Relaxed structures: MgHg2Zn2Te5

In MgHg2Zn2Te5, every Mg atom was replaced by Be, Ca, Cd or Sn. Each began in the structure of MgHg2Zn2Te5, and the atoms and the lattice relaxed within its symmetry.

MgHg2Zn2Te5 (R3m), relaxed in r2SCAN+D3(BJ) (our DFT code):
{"group": "R3m", "cell": {"a": 4.466, "c": 55.052}, "sites": [["Hg", "3a", 0, 0, 0.5009], ["Hg", "3a", 0, 0, 0.702], ["Mg", "3a", 0, 0, 0.2984], ["Te", "3a", 0, 0, 0.148], ["Te", "3a", 0, 0, 0.3488], ["Te", "3a", 0, 0, 0.5518], ["Te", "3a", 0, 0, 0.7529], ["Te", "3a", 0, 0, 0.9475], ["Zn", "3a", 0, 0, 0.1002], ["Zn", "3a", 0, 0, 0.8994]]}

MgHg2Zn2Te5 (R3m), relaxed in PBE0-1/3 (our DFT code):
{"group": "R3m", "cell": {"a": 4.489, "c": 55.193}, "sites": [["Hg", "3a", 0, 0, 0.2983], ["Hg", "3a", 0, 0, 0.4993], ["Mg", "3a", 0, 0, 0.7014], ["Te", "3a", 0, 0, 0.0523], ["Te", "3a", 0, 0, 0.2474], ["Te", "3a", 0, 0, 0.4484], ["Te", "3a", 0, 0, 0.6509], ["Te", "3a", 0, 0, 0.8517], ["Zn", "3a", 0, 0, 0.1005], ["Zn", "3a", 0, 0, 0.8997]]}

MgHg2Zn2Te5 (R3m), relaxed in LDA (CP2K):
{"group": "R3m", "cell": {"a": 4.436, "c": 54.625}, "sites": [["Hg", "3a", 0, 0, 0.2978], ["Hg", "3a", 0, 0, 0.4993], ["Mg", "3a", 0, 0, 0.7014], ["Te", "3a", 0, 0, 0.053], ["Te", "3a", 0, 0, 0.2469], ["Te", "3a", 0, 0, 0.4483], ["Te", "3a", 0, 0, 0.6506], ["Te", "3a", 0, 0, 0.852], ["Zn", "3a", 0, 0, 0.101], ["Zn", "3a", 0, 0, 0.8997]]}

BeHg2Zn2Te5 (R3m), relaxed in r2SCAN+D3(BJ) (our DFT code):
{"group": "R3m", "cell": {"a": 4.352, "c": 53.886}, "sites": [["Be", "3a", 0, 0, 0.2986], ["Hg", "3a", 0, 0, 0.5029], ["Hg", "3a", 0, 0, 0.6985], ["Te", "3a", 0, 0, 0.1475], ["Te", "3a", 0, 0, 0.3433], ["Te", "3a", 0, 0, 0.5544], ["Te", "3a", 0, 0, 0.75], ["Te", "3a", 0, 0, 0.9524], ["Zn", "3a", 0, 0, 0.0989], ["Zn", "3a", 0, 0, 0.9036]]}

BeHg2Zn2Te5 (R3m), relaxed in PBE0-1/3 (our DFT code):
{"group": "R3m", "cell": {"a": 4.375, "c": 53.962}, "sites": [["Be", "3a", 0, 0, 0.7011], ["Hg", "3a", 0, 0, 0.3019], ["Hg", "3a", 0, 0, 0.4975], ["Te", "3a", 0, 0, 0.0472], ["Te", "3a", 0, 0, 0.2503], ["Te", "3a", 0, 0, 0.4459], ["Te", "3a", 0, 0, 0.6564], ["Te", "3a", 0, 0, 0.8521], ["Zn", "3a", 0, 0, 0.0964], ["Zn", "3a", 0, 0, 0.9011]]}

CaHg2Zn2Te5 (R3m), unstable to distortion according to a learned potential, relaxed in PBEsol (our DFT code):
{"group": "R3m", "cell": {"a": 4.489, "c": 56.895}, "sites": [["Ca", "3a", 0, 0, 0.2999], ["Hg", "3a", 0, 0, 0.4996], ["Hg", "3a", 0, 0, 0.7062], ["Te", "3a", 0, 0, 0.1479], ["Te", "3a", 0, 0, 0.3538], ["Te", "3a", 0, 0, 0.5487], ["Te", "3a", 0, 0, 0.7552], ["Te", "3a", 0, 0, 0.9416], ["Zn", "3a", 0, 0, 0.1018], ["Zn", "3a", 0, 0, 0.8954]]}

CaHg2Zn2Te5 (R3m), unstable to distortion according to a learned potential, relaxed in r2SCAN+D3(BJ) (our DFT code):
{"group": "R3m", "cell": {"a": 4.502, "c": 57.076}, "sites": [["Ca", "3a", 0, 0, 0.7002], ["Hg", "3a", 0, 0, 0.2938], ["Hg", "3a", 0, 0, 0.5003], ["Te", "3a", 0, 0, 0.0583], ["Te", "3a", 0, 0, 0.2448], ["Te", "3a", 0, 0, 0.4512], ["Te", "3a", 0, 0, 0.6465], ["Te", "3a", 0, 0, 0.8521], ["Zn", "3a", 0, 0, 0.1046], ["Zn", "3a", 0, 0, 0.8982]]}

CaHg2Zn2Te5 (R3m), unstable to distortion according to a learned potential, relaxed in PBE0-1/3 (our DFT code):
{"group": "R3m", "cell": {"a": 4.533, "c": 57.173}, "sites": [["Ca", "3a", 0, 0, 0.2998], ["Hg", "3a", 0, 0, 0.4994], ["Hg", "3a", 0, 0, 0.7059], ["Te", "3a", 0, 0, 0.1482], ["Te", "3a", 0, 0, 0.354], ["Te", "3a", 0, 0, 0.5485], ["Te", "3a", 0, 0, 0.755], ["Te", "3a", 0, 0, 0.9419], ["Zn", "3a", 0, 0, 0.1018], ["Zn", "3a", 0, 0, 0.8954]]}

CdHg2Zn2Te5 (R3m), relaxed in r2SCAN+D3(BJ) (our DFT code):
{"group": "R3m", "cell": {"a": 4.479, "c": 55.216}, "sites": [["Cd", "3a", 0, 0, 0.7012], ["Hg", "3a", 0, 0, 0.2976], ["Hg", "3a", 0, 0, 0.4993], ["Te", "3a", 0, 0, 0.0535], ["Te", "3a", 0, 0, 0.2468], ["Te", "3a", 0, 0, 0.4485], ["Te", "3a", 0, 0, 0.6505], ["Te", "3a", 0, 0, 0.852], ["Zn", "3a", 0, 0, 0.1012], ["Zn", "3a", 0, 0, 0.8996]]}

CdHg2Zn2Te5 (R3m), relaxed in PBE0-1/3 (our DFT code):
{"group": "R3m", "cell": {"a": 4.502, "c": 55.356}, "sites": [["Cd", "3a", 0, 0, 0.2989], ["Hg", "3a", 0, 0, 0.5005], ["Hg", "3a", 0, 0, 0.7021], ["Te", "3a", 0, 0, 0.1484], ["Te", "3a", 0, 0, 0.3498], ["Te", "3a", 0, 0, 0.5512], ["Te", "3a", 0, 0, 0.7529], ["Te", "3a", 0, 0, 0.9469], ["Zn", "3a", 0, 0, 0.1004], ["Zn", "3a", 0, 0, 0.8989]]}

SnHg2Zn2Te5 (R3m), unstable to distortion according to a learned potential, relaxed in r2SCAN (our DFT code):
{"group": "R3m", "cell": {"a": 4.48, "c": 59.057}, "sites": [["Hg", "3a", 0, 0, 0.2919], ["Hg", "3a", 0, 0, 0.5009], ["Sn", "3a", 0, 0, 0.7006], ["Te", "3a", 0, 0, 0.0607], ["Te", "3a", 0, 0, 0.2435], ["Te", "3a", 0, 0, 0.4523], ["Te", "3a", 0, 0, 0.6441], ["Te", "3a", 0, 0, 0.852], ["Zn", "3a", 0, 0, 0.1066], ["Zn", "3a", 0, 0, 0.8974]]}

SnHg2Zn2Te5 (R3m), unstable to distortion according to a learned potential, relaxed in PBEsol (our DFT code):
{"group": "R3m", "cell": {"a": 4.445, "c": 58.319}, "sites": [["Hg", "3a", 0, 0, 0.2921], ["Hg", "3a", 0, 0, 0.5008], ["Sn", "3a", 0, 0, 0.7003], ["Te", "3a", 0, 0, 0.0606], ["Te", "3a", 0, 0, 0.2437], ["Te", "3a", 0, 0, 0.4523], ["Te", "3a", 0, 0, 0.6443], ["Te", "3a", 0, 0, 0.852], ["Zn", "3a", 0, 0, 0.1065], ["Zn", "3a", 0, 0, 0.8975]]}

SnHg2Zn2Te5 (R3m), unstable to distortion according to a learned potential, relaxed in r2SCAN+D3(BJ) (our DFT code):
{"group": "R3m", "cell": {"a": 4.449, "c": 58.78}, "sites": [["Hg", "3a", 0, 0, 0.4992], ["Hg", "3a", 0, 0, 0.7083], ["Sn", "3a", 0, 0, 0.2995], ["Te", "3a", 0, 0, 0.148], ["Te", "3a", 0, 0, 0.3559], ["Te", "3a", 0, 0, 0.5476], ["Te", "3a", 0, 0, 0.7566], ["Te", "3a", 0, 0, 0.939], ["Zn", "3a", 0, 0, 0.1026], ["Zn", "3a", 0, 0, 0.8933]]}

SnHg2Zn2Te5 (R3m), unstable to distortion according to a learned potential, relaxed in PBE0-1/3 (our DFT code):
{"group": "R3m", "cell": {"a": 4.476, "c": 58.971}, "sites": [["Hg", "3a", 0, 0, 0.4988], ["Hg", "3a", 0, 0, 0.708], ["Sn", "3a", 0, 0, 0.2993], ["Te", "3a", 0, 0, 0.1484], ["Te", "3a", 0, 0, 0.3566], ["Te", "3a", 0, 0, 0.5474], ["Te", "3a", 0, 0, 0.7564], ["Te", "3a", 0, 0, 0.9394], ["Zn", "3a", 0, 0, 0.1025], ["Zn", "3a", 0, 0, 0.8932]]}

SnHg2Zn2Te5 (R3m), unstable to distortion according to a learned potential, relaxed in LDA (CP2K):
{"group": "R3m", "cell": {"a": 4.414, "c": 58.008}, "sites": [["Hg", "3a", 0, 0, 0.4994], ["Hg", "3a", 0, 0, 0.7079], ["Sn", "3a", 0, 0, 0.2997], ["Te", "3a", 0, 0, 0.1479], ["Te", "3a", 0, 0, 0.3555], ["Te", "3a", 0, 0, 0.5479], ["Te", "3a", 0, 0, 0.7563], ["Te", "3a", 0, 0, 0.9394], ["Zn", "3a", 0, 0, 0.1024], ["Zn", "3a", 0, 0, 0.8936]]}

CdHg2Zn2Te5 (R3m), held on the lattice of MgHg2Zn2Te5, relaxed in r2SCAN (our DFT code):
{"group": "R3m", "cell": {"a": 4.496, "c": 55.359}, "sites": [["Cd", "3a", 0, 0, 0.7012], ["Hg", "3a", 0, 0, 0.2976], ["Hg", "3a", 0, 0, 0.4993], ["Te", "3a", 0, 0, 0.0534], ["Te", "3a", 0, 0, 0.2468], ["Te", "3a", 0, 0, 0.4485], ["Te", "3a", 0, 0, 0.6504], ["Te", "3a", 0, 0, 0.8519], ["Zn", "3a", 0, 0, 0.1012], ["Zn", "3a", 0, 0, 0.8996]]}

CdHg2Zn2Te5 (R3m), held on the lattice of MgHg2Zn2Te5, relaxed in PBEsol (our DFT code):
{"group": "R3m", "cell": {"a": 4.462, "c": 54.908}, "sites": [["Cd", "3a", 0, 0, 0.7012], ["Hg", "3a", 0, 0, 0.2977], ["Hg", "3a", 0, 0, 0.4993], ["Te", "3a", 0, 0, 0.0533], ["Te", "3a", 0, 0, 0.2469], ["Te", "3a", 0, 0, 0.4485], ["Te", "3a", 0, 0, 0.6504], ["Te", "3a", 0, 0, 0.8519], ["Zn", "3a", 0, 0, 0.1012], ["Zn", "3a", 0, 0, 0.8996]]}

CdHg2Zn2Te5 (R3m), held on the lattice of MgHg2Zn2Te5, relaxed in r2SCAN+D3(BJ) (our DFT code):
{"group": "R3m", "cell": {"a": 4.466, "c": 55.052}, "sites": [["Cd", "3a", 0, 0, 0.2988], ["Hg", "3a", 0, 0, 0.5008], ["Hg", "3a", 0, 0, 0.7025], ["Te", "3a", 0, 0, 0.148], ["Te", "3a", 0, 0, 0.3495], ["Te", "3a", 0, 0, 0.5515], ["Te", "3a", 0, 0, 0.7532], ["Te", "3a", 0, 0, 0.9465], ["Zn", "3a", 0, 0, 0.1004], ["Zn", "3a", 0, 0, 0.8988]]}

CdHg2Zn2Te5 (R3m), held on the lattice of MgHg2Zn2Te5, relaxed in PBE0-1/3 (our DFT code):
{"group": "R3m", "cell": {"a": 4.489, "c": 55.19}, "sites": [["Cd", "3a", 0, 0, 0.2989], ["Hg", "3a", 0, 0, 0.5005], ["Hg", "3a", 0, 0, 0.7021], ["Te", "3a", 0, 0, 0.1484], ["Te", "3a", 0, 0, 0.3498], ["Te", "3a", 0, 0, 0.5513], ["Te", "3a", 0, 0, 0.7529], ["Te", "3a", 0, 0, 0.9469], ["Zn", "3a", 0, 0, 0.1004], ["Zn", "3a", 0, 0, 0.8988]]}
